Relaxed structures: BaSr4Ca

In BaSr4Ca, every Sr atom was replaced by Y or Eu. Each began in the structure of BaSr4Ca, and the atoms and the lattice relaxed within its symmetry.

BaSr4Ca (P4/mmm), relaxed in PBEsol (our DFT code):
{"group": "P4/mmm", "cell": {"a": 4.72, "c": 13.658}, "sites": [["Ba", "1a", 0, 0, 0], ["Ca", "1d", 0.5, 0.5, 0.5], ["Sr", "2g", 0, 0, 0.3456], ["Sr", "2h", 0.5, 0.5, 0.1776]]}

BaSr4Ca (P4/mmm), relaxed in SCAN+rVV10 (VASP):
{"group": "P4/mmm", "cell": {"a": 4.844, "c": 13.833}, "sites": [["Ba", "1a", 0, 0, 0], ["Ca", "1d", 0.5, 0.5, 0.5], ["Sr", "2g", 0, 0, 0.3457], ["Sr", "2h", 0.5, 0.5, 0.1771]]}

BaSr4Ca (P4/mmm), relaxed in HSE06 (our DFT code):
{"group": "P4/mmm", "cell": {"a": 4.884, "c": 14.144}, "sites": [["Ba", "1a", 0, 0, 0], ["Ca", "1d", 0.5, 0.5, 0.5], ["Sr", "2g", 0, 0, 0.3486], ["Sr", "2h", 0.5, 0.5, 0.1818]]}

BaSr4Ca (P4/mmm), relaxed in HSEsol (our DFT code):
{"group": "P4/mmm", "cell": {"a": 4.829, "c": 13.84}, "sites": [["Ba", "1a", 0, 0, 0], ["Ca", "1d", 0.5, 0.5, 0.5], ["Sr", "2g", 0, 0, 0.347], ["Sr", "2h", 0.5, 0.5, 0.1794]]}

BaSr4Ca (P4/mmm), relaxed in WC (SIESTA):
{"group": "P4/mmm", "cell": {"a": 4.626, "c": 13.553}, "sites": [["Ba", "1a", 0, 0, 0], ["Ca", "1d", 0.5, 0.5, 0.5], ["Sr", "2g", 0, 0, 0.3435], ["Sr", "2h", 0.5, 0.5, 0.1745]]}

BaY4Ca (P4/mmm), relaxed in r2SCAN (our DFT code):
{"group": "P4/mmm", "cell": {"a": 3.783, "c": 16.055}, "sites": [["Ba", "1a", 0, 0, 0], ["Ca", "1d", 0.5, 0.5, 0.5], ["Y", "2g", 0, 0, 0.3323], ["Y", "2h", 0.5, 0.5, 0.1913]]}

BaY4Ca (P4/mmm), relaxed in SCAN+rVV10 (VASP):
{"group": "P4/mmm", "cell": {"a": 3.739, "c": 16.134}, "sites": [["Ba", "1a", 0, 0, 0], ["Ca", "1d", 0.5, 0.5, 0.5], ["Y", "2g", 0, 0, 0.3319], ["Y", "2h", 0.5, 0.5, 0.1899]]}

BaY4Ca (P4/mmm), relaxed in HSE06 (our DFT code):
{"group": "P4/mmm", "cell": {"a": 3.847, "c": 15.837}, "sites": [["Ba", "1a", 0, 0, 0], ["Ca", "1d", 0.5, 0.5, 0.5], ["Y", "2g", 0, 0, 0.3305], ["Y", "2h", 0.5, 0.5, 0.1917]]}

BaY4Ca (P4/mmm), relaxed in HSEsol (our DFT code):
{"group": "P4/mmm", "cell": {"a": 3.776, "c": 15.72}, "sites": [["Ba", "1a", 0, 0, 0], ["Ca", "1d", 0.5, 0.5, 0.5], ["Y", "2g", 0, 0, 0.33], ["Y", "2h", 0.5, 0.5, 0.1898]]}

BaY4Ca (P4/mmm), relaxed in WC (SIESTA):
{"group": "P4/mmm", "cell": {"a": 3.64, "c": 15.754}, "sites": [["Ba", "1a", 0, 0, 0], ["Ca", "1d", 0.5, 0.5, 0.5], ["Y", "2g", 0, 0, 0.3314], ["Y", "2h", 0.5, 0.5, 0.1873]]}

BaEu4Ca (P4/mmm), spin-polarized, relaxed in r2SCAN (our DFT code):
{"group": "P4/mmm", "cell": {"a": 4.051, "c": 17.229}, "sites": [["Ba", "1a", 0, 0, 0], ["Ca", "1d", 0.5, 0.5, 0.5], ["Eu", "2g", 0, 0, 0.3361], ["Eu", "2h", 0.5, 0.5, 0.1953]]}
